Trigonal SnGe3S2Se2 from first principles

The starting structure is that of GeSe (Fm-3m), with 1/2 of the Se replaced by S and 1/4 of the Ge replaced by Sn in one ordered arrangement.

How was it computed?
PBEsol: plane-wave DFT (our DFT code), gave the structure
PET-OMat-S: machine-learned potential, relaxed for itself
r2SCAN: meta-GGA DFT (VASP), at the PBEsol geometry

Computing times, on virtual CPUs of a shared AMD EPYC server
Method | k-points | One run
PBEsol (our DFT code) | 8×8×8 | 79 s on 1 CPU
r2SCAN (VASP) | 8×8×8 | not given
PET-OMat-S | n/a | under 1 s on 1 CPU
One run is the wall time to compute the 8-atom cell from scratch, at fixed geometry with those k-points, plus any analysis of its bands, orbitals and charges, which differs between methods.

The formation energy's elemental references include the S8 molecule.

Where are the atoms?
data_SnGe3S2Se2
_symmetry_space_group_name_H-M 'R3m'
_symmetry_Int_Tables_number 160
_cell_length_a 3.905
_cell_length_b 3.905
_cell_length_c 39.383
_cell_angle_alpha 90
_cell_angle_beta 90
_cell_angle_gamma 120
loop_
_atom_site_label
_atom_site_fract_x
_atom_site_fract_y
_atom_site_fract_z
S1 0 0 0.6296
S2 0 0 0.1231
Ge1 0 0 0.9955
Ge2 0 0 0.2524
Ge3 0 0 0.7456
Se1 0 0 0.8826
Se2 0 0 0.3758
Sn1 0 0 0.4954

Sn has 3 S at 2.73 and 3 Se at 3.10 Å; Ge has 3 S at 2.59 to 2.85 and 3 Se at 2.67 to 2.92 Å.

What does the calculation predict?
Band gap (eV): r2SCAN gives 0.23
Formation energy (eV/atom): PBEsol gives −0.304, PET-OMat-S gives −0.268
Volume per atom (Å³): PBEsol gives 21.67, PET-OMat-S gives 23.66
Bulk modulus (GPa): PBEsol gives 49, PET-OMat-S gives 34
Shear modulus (GPa): PBEsol gives 31, PET-OMat-S gives 19
Debye temperature from elasticity (K): PBEsol gives 284, PET-OMat-S gives 229
Highest TO phonon at Γ (cm⁻¹): PBEsol gives 247, PET-OMat-S gives 260

What is known of its stability?
The polar vibrations of monochalcogenides of Ge, Sn or Pb are sensitive to the pseudopotential, the basis and, with a narrow gap or none, the k-mesh. Under one functional, two programs can differ on them by tens of cm⁻¹, and even on whether the cell is stable, so a difference between methods needn't come from the functional. At 0 K, PBEsol finds no imaginary vibration at the zone centre.